Relaxed structures: PbZnTe2

In PbZnTe2, every Pb atom was replaced by Mg or Hg. Each began in the structure of PbZnTe2, and the atoms and the lattice relaxed within its symmetry.

MgZnTe2 (R-3m), unstable to distortion according to a learned potential, relaxed in r2SCAN (VASP):
{"group": "R-3m", "cell": {"a": 4.126, "c": 20.338}, "sites": [["Mg", "3a", 0, 0, 0], ["Te", "6c", 0, 0, 0.2467], ["Zn", "3b", 0, 0, 0.5]]}

MgZnTe2 (R-3m), unstable to distortion according to a learned potential, relaxed in LDA (SIESTA):
{"group": "R-3m", "cell": {"a": 4.077, "c": 20.201}, "sites": [["Mg", "3a", 0, 0, 0], ["Te", "6c", 0, 0, 0.2461], ["Zn", "3b", 0, 0, 0.5]]}

HgZnTe2 (R-3m), unstable to distortion according to a learned potential, relaxed in r2SCAN (VASP):
{"group": "R-3m", "cell": {"a": 4.17, "c": 20.658}, "sites": [["Hg", "3a", 0, 0, 0], ["Te", "6c", 0, 0, 0.2417], ["Zn", "3b", 0, 0, 0.5]]}

HgZnTe2 (R-3m), unstable to distortion according to a learned potential, relaxed in LDA (SIESTA):
{"group": "R-3m", "cell": {"a": 4.107, "c": 20.292}, "sites": [["Hg", "3a", 0, 0, 0], ["Te", "6c", 0, 0, 0.2433], ["Zn", "3b", 0, 0, 0.5]]}

HgZnTe2 (R-3m), held on the lattice of PbZnTe2, relaxed in r2SCAN (VASP):
{"group": "R-3m", "cell": {"a": 4.296, "c": 21.615}, "sites": [["Hg", "3a", 0, 0, 0], ["Te", "6c", 0, 0, 0.2407], ["Zn", "3b", 0, 0, 0.5]]}

HgZnTe2 (R-3m), held on the lattice of PbZnTe2, relaxed in PBEsol (VASP):
{"group": "R-3m", "cell": {"a": 4.236, "c": 21.329}, "sites": [["Hg", "3a", 0, 0, 0], ["Te", "6c", 0, 0, 0.241], ["Zn", "3b", 0, 0, 0.5]]}

HgZnTe2 (R-3m), held on the lattice of PbZnTe2, relaxed in LDA (SIESTA):
{"group": "R-3m", "cell": {"a": 4.236, "c": 21.188}, "sites": [["Hg", "3a", 0, 0, 0], ["Te", "6c", 0, 0, 0.2439], ["Zn", "3b", 0, 0, 0.5]]}
